FeCo5Cu4 (Amm2)

This crystal was derived from FeCo5Ni4 (Amm2; itself made from Co by substitution) by replacing Ni by Cu.

The geometry is from PBEsol (420 eV cutoff) under symmetry constraints. Single-point runs followed with r2SCAN. Values from the machine-learned potential PET-OMat-S follow a separate relaxation.

Computing times, on virtual CPUs of a shared AMD EPYC server
Method | k-points | One run
PBEsol | 13×8×13 | 2.4 min on 4 CPUs
r2SCAN | 13×8×13 | 5 min on 4 CPUs
PET-OMat-S | n/a | under 1 s on 1 CPU
One run is the wall time to compute the 10-atom cell from scratch, at fixed geometry with those k-points, plus any analysis of its bands, orbitals and charges, which differs between methods.

The density of states is a broadened average over interpolated bands, and can be 20% or more from the value at the Fermi level itself. The spins were started parallel, and another order may lie lower.

The crystal is orthorhombic (Amm2). Its primitive cell in extended XYZ format, in Å:
10
Lattice="0 -2.4554 0 4.0634 0 0 0 1.2277 10.8691" pbc="T T T"
Fe 0 -1.228 5.05
Co 2.032 0 10.162
Co 0 0 7.145
Co 2.032 0 5.796
Co 0 0 2.956
Co 2.032 -1.228 3.683
Cu 0 -1.228 9.381
Cu 2.032 -1.228 7.972
Cu 0 -1.228 0.717
Cu 2.032 0 1.482

Formation energy (eV/atom): PBEsol gives 0.126, PET-OMat-S gives 0.122
Spin moment per atom (μB): PBEsol gives 1.02, r2SCAN gives 1.17
Volume per atom (Å³): PBEsol gives 10.84, PET-OMat-S gives 11.32
Bulk modulus (GPa): PET-OMat-S gives 155
Density of states at E_F (states/eV per atom): PBEsol gives 0.95, r2SCAN gives 0.73

It has no band gap in PBEsol, and the states at the Fermi level are mainly Co d.

At 0 K, PET-OMat-S finds no imaginary vibration at the zone centre. In PBEsol it is unstable against its elements.